Li2Sc2STe3 (C2)

Li2Sc2STe3 was built from Li2In2STe3 (C2) by replacing In by Sc.

Structure relaxed by r2SCAN in our DFT code. Also run on that structure: the hybrid HSE06 (VASP). Relaxed separately: PBEsol (our DFT code) and the machine-learned potential MACE-MPA-0.

Computing times, on virtual CPUs of a shared AMD EPYC server
Method | k-points | One run
r2SCAN (our DFT code) | 5×5×5 | 94 s on 1 CPU
PBEsol (our DFT code) | 5×5×5 | 67 s on 1 CPU
r2SCAN+D3(BJ)-ATM (our DFT code) | 5×5×5 | 48 s on 1 CPU
DD-r2SCANH (VASP) | 3×3×3 | not given
HSE06 (VASP) | 3×3×3 | not given
MACE-MPA-0 | n/a | under 1 s on 1 CPU
One run is the wall time to compute the 8-atom cell from scratch, at fixed geometry with those k-points, plus any analysis of its bands, orbitals and charges, which differs between methods. One run of DD-r2SCANH (VASP) leaves out the run for its permittivity. Semilocal runs correct the energies, forces and stresses of HSE06 (VASP) for a coarse k-mesh, and a single run's time leaves them out.

Spin-orbit coupling is left out of the properties listed below, though the crystal holds Te. The formation energy's elemental references include the S8 molecule. The HSE06 k-mesh is coarse, which can put its gap about 0.05 eV off.

data_Li2Sc2STe3
_symmetry_space_group_name_H-M 'C2'
_symmetry_Int_Tables_number 5
_cell_length_a 13.843
_cell_length_b 6.32
_cell_length_c 6.317
_cell_angle_alpha 90
_cell_angle_beta 116.99
_cell_angle_gamma 90
loop_
_atom_site_label
_atom_site_fract_x
_atom_site_fract_y
_atom_site_fract_z
Li1 0.3884 0.4991 0.167
S1 0 0.2398 0.5
Sc1 0.1177 0.4534 0.3856
Te1 0 0.7183 0
Te2 0.25 0.2208 0.2465

Li has 1 S at 2.49 and 3 Te at 2.81 to 2.85 Å; Sc has 1 S at 2.46 and 3 Te at 2.78 to 2.79 Å.

Property | Method and value
Band gap (eV) | r2SCAN gives 1.97, HSE06 gives 2.47, PBEsol gives 1.62
Formation energy (eV/atom) | r2SCAN gives −1.364, PBEsol gives −1.114, MACE-MPA-0 gives −1.173
Volume per atom (Å³) | r2SCAN gives 30.78, PBEsol gives 29.70, MACE-MPA-0 gives 31.34
Mean static permittivity | r2SCAN gives 8.1, PBEsol gives 8.7
Bulk modulus (GPa) | PBEsol gives 28, MACE-MPA-0 gives 21
Harmonic-mean electron mass (m_e) | r2SCAN gives 1.142, HSE06 gives 0.977, PBEsol gives 1.096

In r2SCAN the gap is indirect; the valence edge is mainly Te p; the conduction edge is mainly Sc d.

At 0 K, r2SCAN finds no imaginary vibration at the zone centre.